Na2Li6MnO6 (P63cm)

The starting structure is that of Li8CrO6 (P63cm), with Cr replaced by Mn, and the Li on one of its sites replaced by Na.

Method
VASP relaxed the atoms and the lattice in PBE+U, with PBE PAW potentials (Li_sv, O, Na_pv, Mn_pv), a 520 eV cutoff, Gaussian smearing of 0.05 eV, U = 3.9 eV on Mn d and 5×5×2 k-points along the computed cell's own vectors. r2SCAN was run once at that geometry, with no U, from the same starting spins. The spins are collinear and spin–orbit coupling is left out, so no moment has an orbital part. An atom's moment is the part within a sphere round it, so the atoms' moments needn't add up to the cell's. In a test, such moments on V to Ni lay typically 0.2 to 0.4 μB from measured ordered moments. In a test, a search of spin orders like the one below ended with antiparallel spins for three in four known antiferromagnets, and with parallel ones for seven in eight ferromagnets.

Computing times, on virtual CPUs of a shared Intel Xeon server
Method | k-points | Work | Runs | Total CPU time
PBE+U (VASP) | 5×5×2 | 1 cell of 30 atoms, relaxed | 6 | 1.7 h
r2SCAN (VASP) | 5×5×2 | 1 cell of 30 atoms, fixed geometry | 1 | 59 min
A total includes any relaxation, mostly from another method's geometry, and further runs for band edges, spin states, other properties or references, whose cells and meshes can differ.

The PBE+U formation energy is against the pure elements, each relaxed by the same method but with no U on Mn. It includes the fitted corrections of Wang et al. (2021) that the Materials Project uses: −0.687 eV for each O and −1.668 eV for each Mn. In a test on known compounds, such values lay typically 0.05 eV per atom from measured enthalpies, and over 0.18 in one case of ten. It doesn't show whether the crystal is stable against other compounds.

Structure
The crystal is hexagonal (P63cm). Its 30-atom cell in fractional coordinates:
a, b, c = 5.965, 5.965, 10.716 Å; α, β, γ = 90°, 90°, 120°
Li 0.7013 0.7013 0.2615
Li 0.6162 0.6162 0.6313
Li 0.3838 0.3838 0.1313
Li 0.2987 0.2987 0.7615
Li 0.2987 0 0.2615
Li 0.3838 0 0.6313
Li 0.6162 0 0.1313
Li 0 0.7013 0.7615
Li 0.7013 0 0.7615
Li 0 0.6162 0.1313
Li 0 0.3838 0.6313
Li 0 0.2987 0.2615
O 0.7191 0.7191 0.4489
O 0.2809 0.2809 0.9489
O 0.6667 0.3333 0.6995
O 0 0 0.6801
O 0 0 0.1801
O 0.6667 0.3333 0.1995
O 0.2809 0 0.4489
O 0 0.7191 0.9489
O 0.7191 0 0.9489
O 0.3333 0.6667 0.1995
O 0.3333 0.6667 0.6995
O 0 0.2809 0.4489
Na 0.6667 0.3333 0.9223
Na 0.6667 0.3333 0.4223
Na 0.3333 0.6667 0.4223
Na 0.3333 0.6667 0.9223
Mn 0 0 0.4968
Mn 0 0 0.9968

Spin moments in μB, in the same order of atoms:
PBE+U: 0.00 0.00 0.00 0.00 0.00 0.00 0.00 0.00 0.00 0.00 0.00 0.00 −0.03 0.03 0.00 0.09 −0.09 0.00 −0.03 0.03 0.03 0.00 0.00 −0.03 0.00 0.00 0.00 0.00 2.88 −2.88
r2SCAN: 0.00 0.00 0.00 0.00 0.00 0.00 0.00 0.00 0.00 0.00 0.00 0.00 0.02 −0.02 0.00 0.13 −0.13 0.00 0.02 −0.02 −0.02 0.00 0.00 0.02 0.00 0.00 0.00 0.00 2.66 −2.66

Results
Net spin moment of the 30-atom cell: PBE+U gives 0.00 μB, r2SCAN gives 0.00 μB
Formation energy: PBE+U gives −1.922 eV/atom
Volume: PBE+U gives 11.01 Å³ per atom

In PBE+U the state given has antiparallel spins that cancel, and a gap at the computed k-points. Its spins started with sizes of 5 μB on Mn. The crystal was first relaxed from a start with parallel spins, and one other pattern of signs was then tried at that geometry. That lay 3 meV per atom of Mn below the first state, so it was relaxed in its turn and is the one given. The first had parallel spins, with a net moment of 6.00 μB for this cell. So small a difference leaves the true order open. The relaxation kept the symmetry of the atoms and their starting spins. Any distortions of under 0.02 Å were then averaged out.